Relaxed structures: InSeS

In InSeS, every In atom was replaced by Ga or Tl. Each began in the structure of InSeS, and the atoms and the lattice relaxed within its symmetry.

InSeS (P21/c), relaxed in HSE06 (VASP):
{"group": "P2_1/c", "cell": {"a": 5.456, "b": 8.706, "c": 6.712, "beta": 92.1}, "sites": [["In", "4e", 0.027, 0.5763, 0.7454], ["S", "4e", 0.1521, 0.6627, 0.0872], ["Se", "4e", 0.35, 0.0923, 0.0373]]}

InSeS (P21/c), relaxed in PBEsol (GPAW):
{"group": "P2_1/c", "cell": {"a": 5.368, "b": 8.531, "c": 6.676, "beta": 92.53}, "sites": [["In", "4e", 0.0294, 0.5729, 0.7444], ["S", "4e", 0.1686, 0.6633, 0.0858], ["Se", "4e", 0.353, 0.1, 0.036]]}

GaSeS (Pmna), relaxed in HSE06 (VASP):
{"group": "Pmna", "cell": {"a": 6.208, "b": 4.892, "c": 9.77}, "sites": [["Ga", "4e", 0.2307, 0, 0.5], ["S", "4h", 0, 0.1488, 0.3397], ["Se", "4h", 0, 0.3352, 0.9088]]}

GaSeS (Pmna), relaxed in PBEsol (GPAW) (doubtful: it relaxed to a cell whose proportions differ from the given one's by over 8%):
{"group": "Pmna", "cell": {"a": 6.196, "b": 5.029, "c": 8.976}, "sites": [["Ga", "4e", 0.2399, 0, 0.5], ["S", "4h", 0, 0.1386, 0.3233], ["Se", "4h", 0, 0.3322, 0.8983]]}

TlSeS (P21/c), relaxed in HSE06 (VASP):
{"group": "P2_1/c", "cell": {"a": 5.283, "b": 9.605, "c": 7.055, "beta": 90.15}, "sites": [["S", "4e", 0.127, 0.6816, 0.0007], ["Se", "4e", 0.3469, 0.0919, 0.0002], ["Tl", "4e", 0.0012, 0.5001, 0.7622]]}

TlSeS (P21/c), relaxed in PBEsol (GPAW):
{"group": "P2_1/c", "cell": {"a": 5.295, "b": 9.143, "c": 7.006, "beta": 90.26}, "sites": [["S", "4e", 0.1241, 0.6919, 0.0011], ["Se", "4e", 0.3469, 0.1006, 0.0003], ["Tl", "4e", 0.0017, 0.5002, 0.757]]}
